Relaxed structures: HfTiO4

Films of HfTiO4 with (001) faces were cut to different thicknesses. Each has the bulk's composition, and bare surfaces. Indices refer to the conventional cell of the ordered crystal (C2/m). The in-plane lattice was held at the bulk's, and all atoms relaxed.

HfTiO4 (C2/m), relaxed in r2SCAN (VASP):
{"group": "C2/m", "cell": {"a": 12.627, "b": 3.851, "c": 6.762, "beta": 106.69}, "sites": [["Hf", "4i", 0.1969, 0, 0.2806], ["O", "4i", 0.0559, 0, 0.3688], ["O", "4i", 0.1327, 0.5, 0.6959], ["O", "4i", 0.1342, 0, 0.9841], ["O", "4i", 0.2426, 0.5, 0.355], ["Ti", "4i", 0.0963, 0, 0.7042]]}

The (001) surface of HfTiO4 (C2/m), 6.5 Å film, relaxed in r2SCAN (VASP):
12
Lattice="6.6008 -0.0016 0 -1.1226 3.684 0 0 0 17.7994" pbc="T T F"
O 3.67 3.131 6.511
O 1.884 0.574 6.627
O -0.252 1.936 6.785
Hf 1.813 2.565 7.045
Ti 5.329 3.637 7.046
O 5.255 3.614 8.835
O 1.939 2.604 8.965
Ti 1.865 2.581 10.754
Hf 5.381 3.653 10.755
O 1.968 0.6 11.014
O -0.168 1.962 11.172
O 3.524 3.087 11.288

The (001) surface of HfTiO4 (C2/m), 6.5 Å film, relaxed in PBE (Quantum ESPRESSO):
12
Lattice="6.661 -0.0016 0 -1.1328 3.7175 0 0 0 17.7994" pbc="T T F"
O 3.719 3.165 6.499
O 1.912 0.583 6.595
O -0.249 1.955 6.773
Hf 1.831 2.589 7.029
Ti 5.378 3.67 7.035
O 5.301 3.647 8.828
O 1.959 2.628 8.972
Ti 1.882 2.605 10.764
Hf 5.429 3.686 10.771
O 1.981 0.604 11.027
O -0.18 1.976 11.204
O 3.541 3.11 11.3

The (001) surface of HfTiO4 (C2/m), 13.1 Å film, relaxed in r2SCAN (VASP):
24
Lattice="6.6008 -0.0016 0 -1.1226 3.684 0 0 0 24.3354" pbc="T T F"
O 3.649 3.125 6.533
O 1.871 0.57 6.667
O -0.266 1.932 6.8
Ti 5.313 3.632 7.049
Hf 1.799 2.561 7.092
O 5.231 3.607 8.838
O 1.93 2.601 9.016
Ti 1.879 2.586 10.827
Hf 5.444 3.672 10.758
O 1.98 0.603 10.896
O -0.181 1.958 11.231
O 3.575 3.102 11.317
O 1.738 2.543 13.018
O 0.016 0.005 13.104
O 4.455 1.358 13.439
Ti 3.434 3.059 13.508
Hf -0.131 1.973 13.577
O 3.383 3.044 15.32
O 0.082 2.038 15.497
Hf 3.514 3.084 17.243
Ti 0 2.013 17.287
O 0.101 0.031 17.536
O 4.564 1.391 17.668
O 1.664 2.52 17.802

The (001) surface of HfTiO4 (C2/m), 13.1 Å film, relaxed in PBE (Quantum ESPRESSO):
24
Lattice="6.661 -0.0016 0 -1.1328 3.7175 0 0 0 24.3354" pbc="T T F"
O 3.711 3.162 6.486
O 1.913 0.583 6.604
O -0.249 1.956 6.756
Hf 1.831 2.589 7.042
Ti 5.375 3.669 7.007
O 5.287 3.643 8.799
O 1.965 2.63 8.99
Hf 5.501 3.707 10.744
Ti 1.91 2.613 10.802
O 2.004 0.611 10.876
O -0.18 1.977 11.223
O 3.602 3.129 11.296
O 1.76 2.568 13.04
O 0.013 0.004 13.112
O 4.49 1.368 13.459
Ti 3.452 3.083 13.533
Hf -0.139 1.989 13.592
O 3.397 3.066 15.346
O 0.074 2.054 15.537
Ti -0.013 2.027 17.328
Hf 3.531 3.107 17.293
O 0.082 0.025 17.58
O 4.582 1.396 17.731
O 1.65 2.534 17.85

The (001) surface of HfTiO4 (C2/m), 19.6 Å film, relaxed in r2SCAN (VASP):
36
Lattice="6.6008 -0.0016 0 -1.1226 3.684 0 0 0 30.8715" pbc="T T F"
O 3.66 3.128 6.562
O 1.882 0.573 6.697
O -0.255 1.935 6.828
Hf 1.81 2.564 7.119
Ti 5.323 3.635 7.079
O 5.238 3.609 8.867
O 1.938 2.603 9.043
Hf 5.447 3.673 10.788
O 1.983 0.604 10.921
Ti 1.876 2.585 10.852
O -0.178 1.959 11.255
O 3.575 3.102 11.344
O 1.735 2.542 13.043
O 0.02 0.006 13.132
O 4.457 1.358 13.463
Ti 3.434 3.059 13.514
Hf -0.13 1.973 13.621
O 3.365 3.038 15.329
O 0.067 2.033 15.542
Hf 3.562 3.098 17.25
O 0.097 0.03 17.409
Ti -0.002 2.012 17.357
O 4.535 1.382 17.739
O 1.697 2.53 17.829
O -0.143 1.969 19.528
O 3.61 3.113 19.617
O 2.572 0.784 19.95
Ti 1.556 2.487 20.02
Hf 4.586 1.397 20.084
O 1.494 2.468 21.829
O 4.795 1.461 22.004
Ti 4.709 1.435 23.793
Hf 1.622 2.507 23.753
O 3.687 3.137 24.044
O 2.673 0.814 24.175
O -0.228 1.944 24.31

The (001) surface of HfTiO4 (C2/m), 19.6 Å film, relaxed in PBE (Quantum ESPRESSO):
36
Lattice="6.661 -0.0016 0 -1.1328 3.7175 0 0 0 30.8715" pbc="T T F"
O 3.719 3.165 6.478
O 1.92 0.585 6.595
O -0.241 1.958 6.75
Hf 1.839 2.592 7.032
Ti 5.382 3.671 7.001
O 5.294 3.644 8.793
O 1.972 2.632 8.98
Hf 5.505 3.709 10.739
Ti 1.909 2.613 10.791
O 2.01 0.612 10.865
O -0.173 1.979 11.212
O 3.604 3.13 11.289
O 1.761 2.568 13.032
O 0.022 0.007 13.106
O 4.497 1.37 13.449
Ti 3.456 3.085 13.508
Hf -0.133 1.991 13.601
O 3.393 3.065 15.323
O 0.07 2.053 15.548
Hf 3.597 3.127 17.27
O 0.099 0.03 17.422
Ti 0.007 2.033 17.364
O 4.574 1.394 17.765
O 1.702 2.55 17.84
O -0.141 1.988 19.583
O 3.636 3.139 19.659
O 2.586 0.788 20.006
Hf 4.619 1.407 20.133
Ti 1.554 2.505 20.081
O 1.491 2.486 21.892
O 4.831 1.472 22.079
Hf 1.625 2.526 23.839
Ti 4.742 1.445 23.87
O 3.704 3.16 24.122
O 2.676 0.815 24.276
O -0.256 1.953 24.394
